Relaxed structures: SnSi3Ge4

One point defect at a time was put into SnSi3Ge4: Ge vacancy (site 1 of 4); Ge vacancy (site 2 of 4); Sn vacancy. The perfect cell has 32 atoms. Its lattice was held, and the atoms relaxed.

SnSi3Ge4 (R3m), relaxed in PBEsol (Quantum ESPRESSO):
{"group": "R3m", "cell": {"a": 4.012, "c": 39.524}, "sites": [["Ge", "3a", 0, 0, 0.0573], ["Ge", "3a", 0, 0, 0.3112], ["Ge", "3a", 0, 0, 0.5022], ["Ge", "3a", 0, 0, 0.5646], ["Si", "3a", 0, 0, 0.2503], ["Si", "3a", 0, 0, 0.8163], ["Si", "3a", 0, 0, 0.9971], ["Sn", "3a", 0, 0, 0.7509]]}

A neutral Ge vacancy (site 1 of 4) in SnSi3Ge4 (R3m), 32-atom cell, relaxed in PBEsol (Quantum ESPRESSO):
{"group": "R3m", "cell": {"a": 8.024, "c": 39.524}, "sites": [["Ge", "3a", 0, 0, 0.436], ["Ge", "3a", 0, 0, 0.4986], ["Ge", "3a", 0, 0, 0.9451], ["Ge", "9b", 0.0032, 0.5016, 0.497], ["Ge", "9b", 0.0219, 0.511, 0.4334], ["Ge", "9b", 0.1675, 0.3349, 0.0245], ["Ge", "9b", 0.1688, 0.3375, 0.2803], ["Si", "3a", 0, 0, 0.0055], ["Si", "3a", 0, 0, 0.1838], ["Si", "3a", 0, 0, 0.7011], ["Si", "9b", 0.0038, 0.5019, 0.7519], ["Si", "9b", 0.167, 0.334, 0.5178], ["Si", "9b", 0.1734, 0.3468, 0.3414], ["Sn", "3a", 0, 0, 0.2513], ["Sn", "9b", 0.0013, 0.5007, 0.2503]]}

A neutral Ge vacancy (site 2 of 4) in SnSi3Ge4 (R3m), 32-atom cell, relaxed in PBEsol (Quantum ESPRESSO):
{"group": "R3m", "cell": {"a": 8.024, "c": 39.524}, "sites": [["Ge", "3a", 0, 0, 0.4802], ["Ge", "3a", 0, 0, 0.6902], ["Ge", "3a", 0, 0, 0.9431], ["Ge", "9b", 0.0035, 0.5017, 0.498], ["Ge", "9b", 0.1674, 0.3348, 0.2769], ["Ge", "9b", 0.1685, 0.3371, 0.769], ["Ge", "9b", 0.1688, 0.3376, 0.0256], ["Si", "3a", 0, 0, 0.0053], ["Si", "3a", 0, 0, 0.1828], ["Si", "3a", 0, 0, 0.7513], ["Si", "9b", 0.0006, 0.5003, 0.0042], ["Si", "9b", 0.0155, 0.5078, 0.1799], ["Si", "9b", 0.1771, 0.3543, 0.0876], ["Sn", "3a", 0, 0, 0.2485], ["Sn", "9b", 0.0036, 0.5018, 0.2466]]}

A neutral Sn vacancy in SnSi3Ge4 (R3m), 32-atom cell, relaxed in PBEsol (Quantum ESPRESSO):
{"group": "R3m", "cell": {"a": 8.024, "c": 39.524}, "sites": [["Ge", "3a", 0, 0, 0.436], ["Ge", "3a", 0, 0, 0.4985], ["Ge", "3a", 0, 0, 0.6849], ["Ge", "3a", 0, 0, 0.9426], ["Ge", "9b", 0, 0.5, 0.4997], ["Ge", "9b", 0.0004, 0.5002, 0.4357], ["Ge", "9b", 0.0885, 0.5442, 0.9391], ["Ge", "9b", 0.1679, 0.3358, 0.0221], ["Si", "3a", 0, 0, 0.0031], ["Si", "3a", 0, 0, 0.1849], ["Si", "3a", 0, 0, 0.7478], ["Si", "9b", 0.0014, 0.5007, 0.1857], ["Si", "9b", 0.0062, 0.5031, 0.9999], ["Si", "9b", 0.1669, 0.3337, 0.0833], ["Sn", "9b", 0.0208, 0.5104, 0.2521]]}
